In5Al3As4Sb4 (R3m)

The starting structure is that of InAs (F-43m), with 3/8 of the In replaced by Al and 1/2 of the As replaced by Sb in one ordered arrangement.

Structure relaxed by r2SCAN in our DFT code. Relaxed separately: the hybrid HSE06 (our DFT code), PBEsol (our DFT code) and the machine-learned potential PET-OMAD-S.

Computing times, on virtual CPUs of a shared AMD EPYC server
Method | k-points | One run
r2SCAN (our DFT code) | 6×6×6 | 2.4 min on 2 CPUs
r2SCAN (VASP) | 6×6×6 | not given
PBEsol (our DFT code) | 6×6×6 | 2.5 min on 1 CPU
r2SCAN+D3(BJ)-ATM+SOC (our DFT code) | 6×6×6 | 89 s on 12 CPUs
HSE06 (our DFT code) | 6×6×6 | 96 s on 16 CPUs
HSE03 (our DFT code) | 6×6×6 | 79 s on 16 CPUs
PET-OMAD-S | n/a | under 1 s on 1 CPU
One run is the wall time to compute the 16-atom cell from scratch, at fixed geometry with those k-points, plus any analysis of its bands, orbitals and charges, which differs between methods.

Spin-orbit coupling is left out of the properties listed below, though the crystal holds Sb.

The crystal is trigonal (R3m). Its primitive cell in POSCAR format:
In5Al3As4Sb4
1.0
-4.3739 0 0
2.1869 -3.7879 0
2.1869 1.2626 28.5692
Al As In Sb
3 4 5 4
Direct
0.6853 0.3426 0.0279
0.1825 0.0913 0.2738
0.1968 0.5984 0.7952
0.003 0.0015 0.0045
0.7425 0.3713 0.1138
0.9986 0.4993 0.4979
0.2541 0.627 0.8811
0.4292 0.7146 0.1439
0.9371 0.4686 0.4057
0.6852 0.8426 0.5278
0.4438 0.2219 0.6657
0.9409 0.9705 0.9114
0.4955 0.7477 0.2432
0.2446 0.1223 0.3669
0.7512 0.8756 0.6268
0.5096 0.2548 0.7644

Property | Method and value
Band gap (eV) | r2SCAN gives 0.00, HSE06 gives 0.16, PBEsol gives 0.00
Formation energy (eV/atom) | r2SCAN gives −0.321, HSE06 gives −0.308, PBEsol gives −0.147, PET-OMAD-S gives −0.152
Volume per atom (Å³) | r2SCAN gives 29.58, HSE06 gives 29.51, PBEsol gives 29.25, PET-OMAD-S gives 29.24
Bulk modulus (GPa) | PET-OMAD-S gives 50

It has no band gap in r2SCAN.

At 0 K, PET-OMAD-S finds no imaginary vibration in a supercell of 64 atoms.